Relaxed structures: TiAl2

In TiAl2, one Ti atom in 12 was replaced by V or Mn. All runs used one cell of 36 atoms, in which the atoms and the lattice relaxed.

TiAl2 (P63/mmc), relaxed in r2SCAN:
{"group": "P6_3/mmc", "cell": {"a": 5.115, "c": 8.373}, "sites": [["Al", "2a", 0, 0, 0], ["Al", "6h", 0.1715, 0.3429, 0.75], ["Ti", "4f", "1/3", "2/3", 0.0642]]}

TiAl2 (P63/mmc), relaxed in PBEsol:
{"group": "P6_3/mmc", "cell": {"a": 5.099, "c": 8.36}, "sites": [["Al", "2a", 0, 0, 0], ["Al", "6h", 0.1715, 0.343, 0.25], ["Ti", "4f", "1/3", "2/3", 0.5642]]}

TiAl2 (P63/mmc), relaxed in r2SCAN+rVV10:
{"group": "P6_3/mmc", "cell": {"a": 5.107, "c": 8.36}, "sites": [["Al", "2a", 0, 0, 0], ["Al", "6h", 0.1715, 0.343, 0.75], ["Ti", "4f", "1/3", "2/3", 0.0642]]}

TiAl2 (P63/mmc), relaxed in HSE06:
{"group": "P6_3/mmc", "cell": {"a": 5.113, "c": 8.343}, "sites": [["Al", "2a", 0, 0, 0], ["Al", "6h", 0.1719, 0.3437, 0.25], ["Ti", "4f", "1/3", "2/3", 0.5642]]}

TiAl2 (P63/mmc), relaxed in HSE12s:
{"group": "P6_3/mmc", "cell": {"a": 5.107, "c": 8.323}, "sites": [["Al", "2a", 0, 0, 0], ["Al", "6h", 0.1719, 0.3438, 0.75], ["Ti", "4f", "1/3", "2/3", 0.0641]]}

V substituting for Ti in TiAl2 (P63/mmc), 1 in 12, relaxed in r2SCAN:
{"group": "P31m", "cell": {"a": 8.836, "c": 8.358}, "sites": [["Al", "3c", 0, 0.4952, 0.2498], ["Al", "3c", 0, 0.6663, 0.4997], ["Al", "3c", 0, 0.6677, 0.0002], ["Al", "3c", 0, 0.8383, 0.7501], ["Al", "6d", 0.1618, 0.333, 0.2495], ["Al", "6d", 0.1715, 0.667, 0.7505], ["Ti", "1a", 0, 0, 0.4331], ["Ti", "2b", "1/3", "2/3", 0.0646], ["Ti", "2b", "1/3", "2/3", 0.4372], ["Ti", "3c", 0, 0.3282, 0.9375], ["Ti", "3c", 0, 0.3329, 0.5636], ["V", "1a", 0, 0, 0.0604]]}

V substituting for Ti in TiAl2 (P63/mmc), 1 in 12, relaxed in PBEsol:
{"group": "P31m", "cell": {"a": 8.812, "c": 8.339}, "sites": [["Al", "3c", 0, 0.1616, 0.2499], ["Al", "3c", 0, 0.3321, 0.9998], ["Al", "3c", 0, 0.3337, 0.5003], ["Al", "3c", 0, 0.5049, 0.7503], ["Al", "6d", 0.1616, 0.8288, 0.7505], ["Al", "6d", 0.1716, 0.5046, 0.2494], ["Ti", "1a", 0, 0, 0.5669], ["Ti", "2b", "1/3", "2/3", 0.5629], ["Ti", "2b", "1/3", "2/3", 0.9352], ["Ti", "3c", 0, 0.6671, 0.4363], ["Ti", "3c", 0, 0.6715, 0.0627], ["V", "1a", 0, 0, 0.9395]]}

V substituting for Ti in TiAl2 (P63/mmc), 1 in 12, relaxed in r2SCAN+rVV10:
{"group": "P31m", "cell": {"a": 8.823, "c": 8.344}, "sites": [["Al", "3c", 0, 0.4952, 0.2497], ["Al", "3c", 0, 0.6662, 0.4997], ["Al", "3c", 0, 0.6677, 0.0002], ["Al", "3c", 0, 0.8383, 0.75], ["Al", "6d", 0.1618, 0.333, 0.2495], ["Al", "6d", 0.1715, 0.667, 0.7505], ["Ti", "1a", 0, 0, 0.4331], ["Ti", "2b", "1/3", "2/3", 0.0645], ["Ti", "2b", "1/3", "2/3", 0.4372], ["Ti", "3c", 0, 0.3283, 0.9375], ["Ti", "3c", 0, 0.3329, 0.5636], ["V", "1a", 0, 0, 0.0605]]}

V substituting for Ti in TiAl2 (P63/mmc), 1 in 12, relaxed in HSE06:
{"group": "P31m", "cell": {"a": 8.827, "c": 8.337}, "sites": [["Al", "3c", 0, 0.1614, 0.2504], ["Al", "3c", 0, 0.3321, 0.9999], ["Al", "3c", 0, 0.3342, 0.5003], ["Al", "3c", 0, 0.505, 0.7504], ["Al", "6d", 0.1616, 0.8283, 0.7501], ["Al", "6d", 0.1719, 0.5049, 0.2496], ["Ti", "1a", 0, 0, 0.567], ["Ti", "2b", "1/3", "2/3", 0.5626], ["Ti", "2b", "1/3", "2/3", 0.9354], ["Ti", "3c", 0, 0.6673, 0.4364], ["Ti", "3c", 0, 0.6732, 0.0621], ["V", "1a", 0, 0, 0.9407]]}

V substituting for Ti in TiAl2 (P63/mmc), 1 in 12, relaxed in HSE12s:
{"group": "P31m", "cell": {"a": 8.818, "c": 8.317}, "sites": [["Al", "3c", 0, 0.4949, 0.2496], ["Al", "3c", 0, 0.6658, 0.4997], ["Al", "3c", 0, 0.6679, 0.0001], ["Al", "3c", 0, 0.8385, 0.7494], ["Al", "6d", 0.1617, 0.3335, 0.2501], ["Al", "6d", 0.1719, 0.6669, 0.7504], ["Ti", "1a", 0, 0, 0.4326], ["Ti", "2b", "1/3", "2/3", 0.0647], ["Ti", "2b", "1/3", "2/3", 0.4373], ["Ti", "3c", 0, 0.3265, 0.9378], ["Ti", "3c", 0, 0.3326, 0.5638], ["V", "1a", 0, 0, 0.0594]]}

Mn substituting for Ti in TiAl2 (P63/mmc), 1 in 12, spin-polarized, relaxed in r2SCAN:
{"group": "P31m", "cell": {"a": 8.863, "c": 8.365}, "sites": [["Al", "3c", 0, 0.1626, 0.2519], ["Al", "3c", 0, 0.3341, 0.5005], ["Al", "3c", 0, 0.336, 0], ["Al", "3c", 0, 0.5051, 0.7495], ["Al", "6d", 0.163, 0.8275, 0.7491], ["Al", "6d", 0.1714, 0.5052, 0.2503], ["Mn", "1a", 0, 0, 0.9371], ["Ti", "1a", 0, 0, 0.5648], ["Ti", "2b", "1/3", "2/3", 0.5628], ["Ti", "2b", "1/3", "2/3", 0.9353], ["Ti", "3c", 0, 0.6677, 0.4359], ["Ti", "3c", 0, 0.6686, 0.0639]]}

Mn substituting for Ti in TiAl2 (P63/mmc), 1 in 12, spin-polarized, relaxed in PBEsol:
{"group": "P31m", "cell": {"a": 8.825, "c": 8.33}, "sites": [["Al", "3c", 0, 0.1621, 0.2508], ["Al", "3c", 0, 0.3338, 0.5006], ["Al", "3c", 0, 0.3346, 0.9999], ["Al", "3c", 0, 0.5052, 0.7497], ["Al", "6d", 0.1623, 0.8279, 0.7499], ["Al", "6d", 0.1715, 0.5051, 0.2499], ["Mn", "1a", 0, 0, 0.9392], ["Ti", "1a", 0, 0, 0.5664], ["Ti", "2b", "1/3", "2/3", 0.5628], ["Ti", "2b", "1/3", "2/3", 0.9348], ["Ti", "3c", 0, 0.6679, 0.4356], ["Ti", "3c", 0, 0.6705, 0.0635]]}

Mn substituting for Ti in TiAl2 (P63/mmc), 1 in 12, spin-polarized, relaxed in r2SCAN+rVV10:
{"group": "P31m", "cell": {"a": 8.849, "c": 8.35}, "sites": [["Al", "3c", 0, 0.4949, 0.2506], ["Al", "3c", 0, 0.664, 0], ["Al", "3c", 0, 0.6661, 0.4995], ["Al", "3c", 0, 0.8375, 0.7483], ["Al", "6d", 0.1629, 0.3354, 0.2508], ["Al", "6d", 0.1714, 0.6663, 0.7497], ["Mn", "1a", 0, 0, 0.0624], ["Ti", "1a", 0, 0, 0.435], ["Ti", "2b", "1/3", "2/3", 0.0648], ["Ti", "2b", "1/3", "2/3", 0.4372], ["Ti", "3c", 0, 0.3313, 0.9362], ["Ti", "3c", 0, 0.3323, 0.5641]]}

Mn substituting for Ti in TiAl2 (P63/mmc), 1 in 12, spin-polarized, relaxed in HSE06 (doubtful: the cells may be in different spin or electronic states, so their differences needn't come from the stated change):
{"group": "P31m", "cell": {"a": 8.886, "c": 8.384}, "sites": [["Al", "3c", 0, 0.4947, 0.7491], ["Al", "3c", 0, 0.662, 0.0003], ["Al", "3c", 0, 0.6656, 0.5004], ["Al", "3c", 0, 0.8371, 0.2526], ["Al", "6d", 0.1633, 0.3366, 0.7484], ["Al", "6d", 0.1715, 0.6656, 0.2508], ["Mn", "1a", 0, 0, 0.9376], ["Ti", "1a", 0, 0, 0.5651], ["Ti", "2b", "1/3", "2/3", 0.5632], ["Ti", "2b", "1/3", "2/3", 0.9344], ["Ti", "3c", 0, 0.3318, 0.0645], ["Ti", "3c", 0, 0.3329, 0.4354]]}

Mn substituting for Ti in TiAl2 (P63/mmc), 1 in 12, spin-polarized, relaxed in HSE12s (doubtful: the cells may be in different spin or electronic states, so their differences needn't come from the stated change):
{"group": "P31m", "cell": {"a": 8.898, "c": 8.398}, "sites": [["Al", "3c", 0, 0.1631, 0.253], ["Al", "3c", 0, 0.3347, 0.5004], ["Al", "3c", 0, 0.3389, 0.0004], ["Al", "3c", 0, 0.5053, 0.7492], ["Al", "6d", 0.1635, 0.8266, 0.7481], ["Al", "6d", 0.1714, 0.5059, 0.2508], ["Mn", "1a", 0, 0, 0.9369], ["Ti", "1a", 0, 0, 0.5656], ["Ti", "2b", "1/3", "2/3", 0.5638], ["Ti", "2b", "1/3", "2/3", 0.934], ["Ti", "3c", 0, 0.6669, 0.4345], ["Ti", "3c", 0, 0.6676, 0.0653]]}
